Relaxed structures: HfZrCN

In HfZrCN, every Hf atom was replaced by Ti or Nb. Each began in the structure of HfZrCN, and the atoms and the lattice relaxed within its symmetry.

HfZrCN (R3m), relaxed in OFR2 (VASP):
{"group": "R3m", "cell": {"a": 3.251, "c": 15.94}, "sites": [["C", "3a", 0, 0, 0.7473], ["Hf", "3a", 0, 0, 0.9998], ["N", "3a", 0, 0, 0.251], ["Zr", "3a", 0, 0, 0.498]]}

HfZrCN (R3m), relaxed in r2SCAN+SOC (our DFT code):
{"group": "R3m", "cell": {"a": 3.263, "c": 16.016}, "sites": [["C", "3a", 0, 0, 0.2527], ["Hf", "3a", 0, 0, 0.9998], ["N", "3a", 0, 0, 0.7492], ["Zr", "3a", 0, 0, 0.5022]]}

HfZrCN (R3m), relaxed in HSE06 (our DFT code):
{"group": "R3m", "cell": {"a": 3.256, "c": 15.97}, "sites": [["C", "3a", 0, 0, 0.7479], ["Hf", "3a", 0, 0, 0.0001], ["N", "3a", 0, 0, 0.2503], ["Zr", "3a", 0, 0, 0.4978]]}

HfZrCN (R3m), relaxed in rev-vdW-DF2 (CP2K):
{"group": "R3m", "cell": {"a": 3.251, "c": 15.953}, "sites": [["C", "3a", 0, 0, 0.2531], ["Hf", "3a", 0, 0, 0.9999], ["N", "3a", 0, 0, 0.7487], ["Zr", "3a", 0, 0, 0.5022]]}

TiZrCN (R3m), relaxed in OFR2 (VASP):
{"group": "R3m", "cell": {"a": 3.159, "c": 15.423}, "sites": [["C", "3a", 0, 0, 0.7434], ["N", "3a", 0, 0, 0.2538], ["Ti", "3a", 0, 0, 0.0001], ["Zr", "3a", 0, 0, 0.4989]]}

TiZrCN (R3m), relaxed in r2SCAN+SOC (our DFT code):
{"group": "R3m", "cell": {"a": 3.168, "c": 15.476}, "sites": [["C", "3a", 0, 0, 0.2565], ["N", "3a", 0, 0, 0.7465], ["Ti", "3a", 0, 0, 0.9996], ["Zr", "3a", 0, 0, 0.5013]]}

TiZrCN (R3m), relaxed in HSE06 (our DFT code):
{"group": "R3m", "cell": {"a": 3.15, "c": 15.395}, "sites": [["C", "3a", 0, 0, 0.2568], ["N", "3a", 0, 0, 0.7461], ["Ti", "3a", 0, 0, 0.9996], ["Zr", "3a", 0, 0, 0.5014]]}

TiZrCN (R3m), relaxed in rev-vdW-DF2 (CP2K):
{"group": "R3m", "cell": {"a": 3.161, "c": 15.438}, "sites": [["C", "3a", 0, 0, 0.7434], ["N", "3a", 0, 0, 0.2538], ["Ti", "3a", 0, 0, 0.0002], ["Zr", "3a", 0, 0, 0.4987]]}

NbZrCN (R3m), relaxed in OFR2 (VASP):
{"group": "R3m", "cell": {"a": 3.199, "c": 15.732}, "sites": [["C", "3a", 0, 0, 0.7458], ["N", "3a", 0, 0, 0.2514], ["Nb", "3a", 0, 0, 0.0016], ["Zr", "3a", 0, 0, 0.4972]]}

NbZrCN (R3m), relaxed in r2SCAN+SOC (our DFT code):
{"group": "R3m", "cell": {"a": 3.208, "c": 15.807}, "sites": [["C", "3a", 0, 0, 0.2541], ["N", "3a", 0, 0, 0.7487], ["Nb", "3a", 0, 0, 0.9979], ["Zr", "3a", 0, 0, 0.5032]]}

NbZrCN (R3m), relaxed in HSE06 (our DFT code):
{"group": "R3m", "cell": {"a": 3.189, "c": 15.707}, "sites": [["C", "3a", 0, 0, 0.7458], ["N", "3a", 0, 0, 0.2515], ["Nb", "3a", 0, 0, 0.0018], ["Zr", "3a", 0, 0, 0.4969]]}

NbZrCN (R3m), relaxed in rev-vdW-DF2 (CP2K):
{"group": "R3m", "cell": {"a": 3.202, "c": 15.764}, "sites": [["C", "3a", 0, 0, 0.7459], ["N", "3a", 0, 0, 0.2513], ["Nb", "3a", 0, 0, 0.0018], ["Zr", "3a", 0, 0, 0.497]]}

TiZrCN (R3m), held on the lattice of HfZrCN, relaxed in r2SCAN (our DFT code):
{"group": "R3m", "cell": {"a": 3.264, "c": 16.021}, "sites": [["C", "3a", 0, 0, 0.2558], ["N", "3a", 0, 0, 0.7478], ["Ti", "3a", 0, 0, 0.9987], ["Zr", "3a", 0, 0, 0.5016]]}

TiZrCN (R3m), held on the lattice of HfZrCN, relaxed in PBEsol (our DFT code):
{"group": "R3m", "cell": {"a": 3.243, "c": 15.893}, "sites": [["C", "3a", 0, 0, 0.256], ["N", "3a", 0, 0, 0.7473], ["Ti", "3a", 0, 0, 0.9992], ["Zr", "3a", 0, 0, 0.5014]]}

TiZrCN (R3m), held on the lattice of HfZrCN, relaxed in OFR2 (VASP):
{"group": "R3m", "cell": {"a": 3.251, "c": 15.94}, "sites": [["C", "3a", 0, 0, 0.256], ["N", "3a", 0, 0, 0.7474], ["Ti", "3a", 0, 0, 0.9991], ["Zr", "3a", 0, 0, 0.5014]]}

TiZrCN (R3m), held on the lattice of HfZrCN, relaxed in r2SCAN+SOC (our DFT code):
{"group": "R3m", "cell": {"a": 3.263, "c": 16.016}, "sites": [["C", "3a", 0, 0, 0.7442], ["N", "3a", 0, 0, 0.2522], ["Ti", "3a", 0, 0, 0.0013], ["Zr", "3a", 0, 0, 0.4984]]}

TiZrCN (R3m), held on the lattice of HfZrCN, relaxed in HSE06 (our DFT code):
{"group": "R3m", "cell": {"a": 3.256, "c": 15.97}, "sites": [["C", "3a", 0, 0, 0.2562], ["N", "3a", 0, 0, 0.7475], ["Ti", "3a", 0, 0, 0.9986], ["Zr", "3a", 0, 0, 0.5017]]}

TiZrCN (R3m), held on the lattice of HfZrCN, relaxed in rev-vdW-DF2 (CP2K):
{"group": "R3m", "cell": {"a": 3.251, "c": 15.953}, "sites": [["C", "3a", 0, 0, 0.744], ["N", "3a", 0, 0, 0.2526], ["Ti", "3a", 0, 0, 0.001], ["Zr", "3a", 0, 0, 0.4985]]}
